Relaxed structures: CsBr2

In CsBr2, a fraction x of the Br atoms was replaced by I. Every composition used one cell of 6 atoms with 4 of these sites, and the atoms and the lattice relaxed.

CsBr2 (C2/m), relaxed in HSE06 (our DFT code):
{"group": "C2/m", "cell": {"a": 9.408, "b": 6.86, "c": 8.978, "beta": 90.43}, "sites": [["Br", "4i", 0.0928, 0.5, 0.9064], ["Br", "4i", 0.181, 0, 0.32], ["Cs", "4i", 0.2004, 0, 0.7241]]}

CsBr2 (C2/m), relaxed in PBEsol (our DFT code):
{"group": "C2/m", "cell": {"a": 9.047, "b": 6.715, "c": 8.807, "beta": 90.83}, "sites": [["Br", "4i", 0.099, 0.5, 0.1017], ["Br", "4i", 0.1727, 0, 0.6687], ["Cs", "4i", 0.2126, 0, 0.2666]]}

CsBr2 (C2/m), relaxed in r2SCAN (our DFT code):
{"group": "C2/m", "cell": {"a": 9.326, "b": 6.809, "c": 8.877, "beta": 90.11}, "sites": [["Br", "4i", 0.0962, 0.5, 0.0986], ["Br", "4i", 0.1735, 0, 0.6749], ["Cs", "4i", 0.2082, 0, 0.2677]]}

CsBr2 (C2/m), relaxed in AM05 (VASP):
{"group": "C2/m", "cell": {"a": 9.214, "b": 6.901, "c": 9.052, "beta": 90.51}, "sites": [["Br", "4i", 0.0957, 0.5, 0.0992], ["Br", "4i", 0.1826, 0, 0.6722], ["Cs", "4i", 0.2064, 0, 0.2703]]}

CsBr2 (C2/m), relaxed in r2SCAN+D3(BJ)-ATM+SOC (our DFT code):
{"group": "C2/m", "cell": {"a": 9.302, "b": 6.741, "c": 8.765, "beta": 90.08}, "sites": [["Br", "4i", 0.0969, 0.5, 0.0995], ["Br", "4i", 0.1701, 0, 0.6751], ["Cs", "4i", 0.2092, 0, 0.2665]]}

CsBr2 (C2/m), relaxed in CAM-B3LYP (our DFT code):
{"group": "C2/m", "cell": {"a": 9.639, "b": 6.837, "c": 9.052, "beta": 91.39}, "sites": [["Br", "4i", 0.0901, 0.5, 0.9125], ["Br", "4i", 0.1786, 0, 0.3146], ["Cs", "4i", 0.1953, 0, 0.7159]]}

Cs2IBr3 (Cm), relaxed in PBEsol (our DFT code):
{"group": "Cm", "cell": {"a": 9.168, "b": 6.744, "c": 9.145, "beta": 90.46}, "sites": [["Br", "2a", 0.1672, 0.5, 0.8405], ["Br", "2a", 0.3286, 0, 0.1724], ["Br", "2a", 0.3982, 0.5, 0.5971], ["Cs", "2a", 0.2144, 0.5, 0.2189], ["Cs", "2a", 0.2875, 0, 0.7774], ["I", "2a", 0.1041, 0, 0.3938]]}

Cs2IBr3 (Cm), relaxed in r2SCAN (our DFT code):
{"group": "Cm", "cell": {"a": 9.313, "b": 6.854, "c": 9.379, "beta": 91.01}, "sites": [["Br", "2a", 0.1653, 0.5, 0.8438], ["Br", "2a", 0.3253, 0, 0.1768], ["Br", "2a", 0.404, 0.5, 0.5896], ["Cs", "2a", 0.2133, 0.5, 0.2165], ["Cs", "2a", 0.2862, 0, 0.7802], ["I", "2a", 0.106, 0, 0.393]]}

Cs2IBr3 (Cm), relaxed in CAM-B3LYP (our DFT code):
{"group": "Cm", "cell": {"a": 9.397, "b": 6.932, "c": 9.836, "beta": 92.92}, "sites": [["Br", "2a", 0.1681, 0.5, 0.8487], ["Br", "2a", 0.3165, 0, 0.1849], ["Br", "2a", 0.4158, 0.5, 0.5737], ["Cs", "2a", 0.2051, 0.5, 0.2047], ["Cs", "2a", 0.2872, 0, 0.7946], ["I", "2a", 0.1073, 0, 0.3933]]}

CsIBr (Cm), relaxed in PBEsol (our DFT code):
{"group": "Cm", "cell": {"a": 9.385, "b": 6.964, "c": 9.189, "beta": 90.4}, "sites": [["Br", "2a", 0.334, 0.5, 0.3316], ["Br", "2a", 0.4044, 0, 0.9063], ["Cs", "2a", 0.2173, 0, 0.262], ["Cs", "2a", 0.2742, 0.5, 0.728], ["I", "2a", 0.1099, 0.5, 0.1124], ["I", "2a", 0.1602, 0, 0.6597]]}

CsIBr (Cm), relaxed in r2SCAN (our DFT code):
{"group": "Cm", "cell": {"a": 9.609, "b": 7.095, "c": 9.389, "beta": 90.79}, "sites": [["Br", "2a", 0.3288, 0.5, 0.677], ["Br", "2a", 0.4113, 0, 0.0841], ["Cs", "2a", 0.2139, 0, 0.7362], ["Cs", "2a", 0.2746, 0.5, 0.2758], ["I", "2a", 0.1111, 0.5, 0.8869], ["I", "2a", 0.1602, 0, 0.3401]]}

CsIBr (Cm), relaxed in AM05 (VASP):
{"group": "Cm", "cell": {"a": 9.55, "b": 7.199, "c": 9.506, "beta": 90.83}, "sites": [["Br", "2a", 0.3205, 0.5, 0.6762], ["Br", "2a", 0.4104, 0, 0.0856], ["Cs", "2a", 0.2088, 0, 0.7337], ["Cs", "2a", 0.28, 0.5, 0.2782], ["I", "2a", 0.1073, 0.5, 0.8881], ["I", "2a", 0.1729, 0, 0.3381]]}

CsIBr (Cm), relaxed in r2SCAN+D3(BJ)-ATM+SOC (our DFT code):
{"group": "Cm", "cell": {"a": 9.591, "b": 7.011, "c": 9.24, "beta": 90.64}, "sites": [["Br", "2a", 0.3337, 0.5, 0.6753], ["Br", "2a", 0.4088, 0, 0.0878], ["Cs", "2a", 0.2158, 0, 0.7374], ["Cs", "2a", 0.2743, 0.5, 0.2743], ["I", "2a", 0.1107, 0.5, 0.8872], ["I", "2a", 0.1567, 0, 0.3381]]}

CsIBr (Cm), relaxed in CAM-B3LYP (our DFT code):
{"group": "Cm", "cell": {"a": 9.61, "b": 7.257, "c": 9.961, "beta": 94.32}, "sites": [["Br", "2a", 0.3164, 0.5, 0.6869], ["Br", "2a", 0.4267, 0, 0.0607], ["Cs", "2a", 0.2042, 0, 0.7237], ["Cs", "2a", 0.2711, 0.5, 0.2974], ["I", "2a", 0.1145, 0.5, 0.8845], ["I", "2a", 0.1671, 0, 0.3467]]}

Cs2I3Br (Cm), relaxed in PBEsol (our DFT code):
{"group": "Cm", "cell": {"a": 9.535, "b": 6.968, "c": 9.415, "beta": 90.88}, "sites": [["Br", "2a", 0.1626, 0.5, 0.8383], ["Cs", "2a", 0.2241, 0.5, 0.2178], ["Cs", "2a", 0.2856, 0, 0.7713], ["I", "2a", 0.1004, 0, 0.3986], ["I", "2a", 0.3406, 0, 0.164], ["I", "2a", 0.3868, 0.5, 0.6099]]}

Cs2I3Br (Cm), relaxed in r2SCAN (our DFT code):
{"group": "Cm", "cell": {"a": 9.785, "b": 7.088, "c": 9.579, "beta": 92.03}, "sites": [["Br", "2a", 0.167, 0.5, 0.8339], ["Cs", "2a", 0.2182, 0.5, 0.2148], ["Cs", "2a", 0.2916, 0, 0.7735], ["I", "2a", 0.0972, 0, 0.4017], ["I", "2a", 0.3354, 0, 0.1698], ["I", "2a", 0.3906, 0.5, 0.6064]]}

Cs2I3Br (Cm), relaxed in CAM-B3LYP (our DFT code):
{"group": "Cm", "cell": {"a": 9.831, "b": 7.197, "c": 10.055, "beta": 93.32}, "sites": [["Br", "2a", 0.1772, 0.5, 0.8287], ["Cs", "2a", 0.2109, 0.5, 0.1922], ["Cs", "2a", 0.3027, 0, 0.7891], ["I", "2a", 0.0887, 0, 0.4152], ["I", "2a", 0.3249, 0, 0.1715], ["I", "2a", 0.3956, 0.5, 0.6033]]}

CsI2 (C2/m), relaxed in HSE06 (our DFT code):
{"group": "C2/m", "cell": {"a": 10.098, "b": 7.263, "c": 9.766, "beta": 91.84}, "sites": [["Cs", "4i", 0.2113, 0, 0.7246], ["I", "4i", 0.0996, 0.5, 0.9013], ["I", "4i", 0.1687, 0, 0.3281]]}

CsI2 (C2/m), relaxed in PBEsol (our DFT code):
{"group": "C2/m", "cell": {"a": 9.675, "b": 7.052, "c": 9.514, "beta": 91.99}, "sites": [["Cs", "4i", 0.2328, 0, 0.2648], ["I", "4i", 0.1102, 0.5, 0.1089], ["I", "4i", 0.1465, 0, 0.6519]]}

CsI2 (C2/m), relaxed in r2SCAN (our DFT code):
{"group": "C2/m", "cell": {"a": 10.049, "b": 7.191, "c": 9.654, "beta": 90.89}, "sites": [["Cs", "4i", 0.2192, 0, 0.7321], ["I", "4i", 0.1033, 0.5, 0.8969], ["I", "4i", 0.159, 0, 0.3344]]}

CsI2 (C2/m), relaxed in AM05 (VASP):
{"group": "C2/m", "cell": {"a": 9.957, "b": 7.294, "c": 9.803, "beta": 90.41}, "sites": [["Cs", "4i", 0.2168, 0, 0.7296], ["I", "4i", 0.1026, 0.5, 0.8967], ["I", "4i", 0.1671, 0, 0.3356]]}

CsI2 (C2/m), relaxed in r2SCAN+D3(BJ)-ATM+SOC (our DFT code):
{"group": "C2/m", "cell": {"a": 9.964, "b": 7.1, "c": 9.56, "beta": 90.74}, "sites": [["Cs", "4i", 0.2232, 0, 0.7335], ["I", "4i", 0.1051, 0.5, 0.8951], ["I", "4i", 0.1538, 0, 0.3372]]}

CsI2 (C2/m), relaxed in CAM-B3LYP (our DFT code):
{"group": "C2/m", "cell": {"a": 10.366, "b": 7.276, "c": 9.924, "beta": 93.48}, "sites": [["Cs", "4i", 0.2028, 0, 0.7131], ["I", "4i", 0.0958, 0.5, 0.909], ["I", "4i", 0.1704, 0, 0.321]]}
